Relaxed structures: CuWO4

In CuWO4, one W atom in 4 was replaced by Ag or Cd. All runs used one cell of 24 atoms, in which the atoms and the lattice relaxed.

Ag substituting for W in CuWO4 (P-1), 1 in 4, spin-polarized, not the ground state, relaxed in r2SCAN:
24
Lattice="-4.3944 4.9266 0.1233 4.8198 4.9457 -0.0108 3.9763 -0.2059 -5.7793" pbc="T T T"
O 2.961 5.012 -5.17
O 5.444 1.945 -5.115
O 7.624 5.011 -5.141
O 5.571 6.954 -4.986
W 6.583 3.55 -4.804
W 2.003 3.493 -4.739
O 3.193 2.661 -3.713
Cu 4.452 6.036 -3.712
Cu -0.029 6.055 -3.593
O 3.358 7.586 -3.646
O 0.896 4.35 -3.506
O 5.465 4.358 -3.524
O 3.559 5.185 -2.286
O -1.092 5.312 -2.109
O 1.039 6.968 -2.144
O 1.008 2.062 -2.029
Cu 4.535 3.61 -2.005
Cu 0.006 3.697 -1.849
W -2.197 6.147 -0.883
Ag 2.451 6.179 -0.863
O -1.257 2.927 -0.654
O -0.986 7.712 -0.573
O 1.431 4.497 -0.512
O -3.197 4.69 -0.449

Ag substituting for W in CuWO4 (P-1), 1 in 4, spin-polarized, not the ground state, relaxed in PBEsol (doubtful):
24
Lattice="-4.3651 4.9172 0.1483 4.8058 4.9519 0.0105 3.9595 -0.226 -5.7843" pbc="T T T"
O 2.962 4.992 -5.152
O 7.59 4.997 -5.154
O 5.417 1.924 -5.109
O 5.555 6.929 -4.949
W 6.544 3.535 -4.807
W 1.986 3.472 -4.726
O 3.186 2.651 -3.691
Cu 4.459 6.033 -3.68
Cu -0.014 6.039 -3.563
O 3.371 7.559 -3.631
O 0.889 4.316 -3.474
O 5.45 4.376 -3.511
O 3.561 5.185 -2.278
O -1.072 5.289 -2.076
O 1.073 6.972 -2.121
O 0.993 2.06 -2.009
Cu 4.534 3.614 -1.988
Cu 0.009 3.683 -1.823
W -2.162 6.139 -0.839
Ag 2.444 6.181 -0.846
O -1.244 2.917 -0.638
O 1.422 4.479 -0.493
O -0.969 7.701 -0.536
O -3.183 4.674 -0.413

Ag substituting for W in CuWO4 (P-1), 1 in 4, spin-polarized, not the ground state, relaxed in HSE06:
24
Lattice="-4.4035 4.8433 0.0528 5.0045 5.0148 0.1197 3.9305 -0.1682 -5.7664" pbc="T T T"
O 2.974 5.003 -5.183
O 7.654 5.061 -5.131
O 5.526 2.046 -5.05
O 5.735 7.008 -4.912
W 2.048 3.505 -4.771
W 6.624 3.594 -4.688
O 3.211 2.682 -3.742
O 3.451 7.622 -3.662
O 0.893 4.296 -3.558
Cu 0.011 6.025 -3.628
Cu 4.554 6.061 -3.615
O 5.557 4.367 -3.367
O 3.606 5.21 -2.142
O -1.055 5.298 -2.148
O 1.07 2.082 -1.996
Cu -0.037 3.642 -1.952
O 1.238 6.989 -1.979
Cu 4.641 3.66 -1.847
W -2.149 6.111 -0.932
O -1.271 2.858 -0.69
Ag 2.587 6.206 -0.704
O -0.902 7.668 -0.59
O -3.137 4.688 -0.471
O 1.547 4.597 -0.368

Cd substituting for W in CuWO4 (P-1), 1 in 4, spin-polarized, not the ground state, relaxed in r2SCAN:
24
Lattice="-4.4403 4.9284 0.0096 4.8897 4.9534 0.2165 3.8117 -0.2555 -5.7713" pbc="T T T"
O 2.769 4.957 -5.147
O 5.315 1.816 -5.01
W 1.896 3.4 -4.744
W 6.608 3.618 -4.708
O 7.732 4.967 -4.695
O 5.516 6.943 -4.74
O 3.042 2.585 -3.669
Cu -0.235 5.957 -3.624
Cu 4.409 6.003 -3.58
O 3.222 7.4 -3.628
O 0.803 4.304 -3.4
O 5.456 4.443 -3.34
O 0.82 7.042 -2.417
O 3.511 5.177 -2.234
Cu 4.383 3.608 -2.063
O -1.126 5.227 -2.041
O 0.973 2.117 -1.912
Cu -0.104 3.656 -1.899
Cd 2.212 6.356 -1.003
W -2.324 6.175 -0.805
O -1.186 2.937 -0.633
O -0.948 7.714 -0.583
O -3.222 4.665 -0.471
O 1.611 4.448 -0.197

Cd substituting for W in CuWO4 (P-1), 1 in 4, spin-polarized, not the ground state, relaxed in PBEsol:
24
Lattice="-4.4265 4.9384 0.0078 4.8421 4.9343 0.2012 3.7961 -0.2572 -5.7833" pbc="T T T"
O 2.769 4.964 -5.176
O 5.292 1.822 -5.025
W 1.868 3.413 -4.766
O 5.45 6.917 -4.786
W 6.548 3.593 -4.714
O 7.679 4.953 -4.7
O 3.012 2.593 -3.68
Cu -0.251 5.965 -3.654
Cu 4.36 5.993 -3.607
O 3.187 7.396 -3.649
O 0.789 4.296 -3.42
O 5.394 4.43 -3.367
O 0.811 7.058 -2.445
O 3.464 5.167 -2.246
Cu 4.338 3.6 -2.067
O -1.12 5.232 -2.044
O 0.977 2.103 -1.919
Cu -0.1 3.644 -1.902
Cd 2.166 6.331 -1.011
W -2.3 6.171 -0.818
O -1.2 2.933 -0.639
O -0.952 7.715 -0.578
O -3.224 4.671 -0.451
O 1.584 4.429 -0.225

Cd substituting for W in CuWO4 (P-1), 1 in 4, spin-polarized, not the ground state, relaxed in HSE06:
24
Lattice="-4.4447 4.8817 -0.0033 5.008 5.008 0.3249 3.7837 -0.2665 -5.7576" pbc="T T T"
O 2.75 4.907 -5.113
O 5.348 1.821 -4.943
W 1.896 3.361 -4.71
W 6.678 3.637 -4.655
O 7.79 4.96 -4.615
O 5.637 6.974 -4.605
O 3.055 2.563 -3.657
Cu -0.199 5.927 -3.555
O 3.281 7.364 -3.589
Cu 4.497 6.018 -3.489
O 0.795 4.264 -3.37
O 5.53 4.469 -3.239
O 0.874 7.02 -2.358
O 3.586 5.207 -2.177
Cu 4.436 3.636 -2.022
O -1.091 5.204 -2.005
Cu -0.099 3.644 -1.871
O 0.995 2.145 -1.835
Cd 2.304 6.41 -0.919
W -2.309 6.158 -0.746
O -1.188 2.926 -0.637
O -0.907 7.702 -0.565
O -3.192 4.655 -0.455
O 1.698 4.505 -0.1
